Monoclinic TiAu6Ag from first principles

The starting structure is a calculated one from the Alexandria database (agm005827136).

The geometry is from r2SCAN (VASP, 450 eV cutoff) under symmetry constraints. Values from PBEsol (VASP), the machine-learned potential SevenNet-l3i5 and optPBE-vdW (VASP) follow a separate relaxation.

Computing times, on virtual CPUs of a shared Intel Xeon server
Method | k-points | One run
r2SCAN (VASP) | 11×11×6 | not given
r2SCAN (GPAW) | 11×11×6 | 10 min on 8 CPUs
PBEsol (VASP) | 11×11×6 | not given
optPBE-vdW (VASP) | 11×11×6 | not given
SevenNet-l3i5 | n/a | under 1 s on 1 CPU
PBEsol+DMFT (w2dynamics) | 10×10×10 | not given
One run is the wall time to compute the 8-atom cell from scratch, at fixed geometry with those k-points, plus any analysis of its bands, orbitals and charges, which differs between methods. DMFT's k-points and times are for primitive cells, which can have fewer atoms, and one run covers its bands and all the iterations of its loop.

optPBE-vdW is a nonlocal van der Waals functional whose exchange was fitted to molecular dimers. The density of states is a broadened average over interpolated bands, and can be 20% or more from the value at the Fermi level itself.

Property | Method and value
Formation energy (eV/atom) | r2SCAN gives −0.195, PBEsol gives −0.202, SevenNet-l3i5 gives −0.203, optPBE-vdW gives −0.182
Volume per atom (Å³) | r2SCAN gives 17.22, PBEsol gives 16.68, SevenNet-l3i5 gives 17.73, optPBE-vdW gives 17.87
Bulk modulus (GPa) | SevenNet-l3i5 gives 132
Density of states at E_F (states/eV per atom) | r2SCAN gives 0.47, PBEsol gives 0.51, optPBE-vdW gives 0.53

It has no band gap in r2SCAN, and the states at the Fermi level are mainly Ti d and Au d. Dynamical mean-field theory (PBEsol+DMFT in w2dynamics; U = 3.7 eV and J = 0.57 eV on Ti d) describes the paramagnet at 600 K. Such results depend on U and J. The paramagnet is a Fermi liquid. It has a mass enhancement of 1.2 and no large unscreened d moment.

At 0 K, SevenNet-l3i5 finds no imaginary vibration in a supercell of 64 atoms.

The crystal is monoclinic (C2/m). Its primitive cell in fractional coordinates:
a, b, c = 4.994, 4.994, 8.309 Å; α, β, γ = 114.64°, 114.64°, 48.37°
Ti 0 0 0
Ag 0 0 0.5
Au 0.2472 0.2472 0.3693
Au 0.7528 0.7528 0.6307
Au 0.252 0.252 0.8809
Au 0.748 0.748 0.1191
Au 0.4963 0.4963 0.7551
Au 0.5037 0.5037 0.2449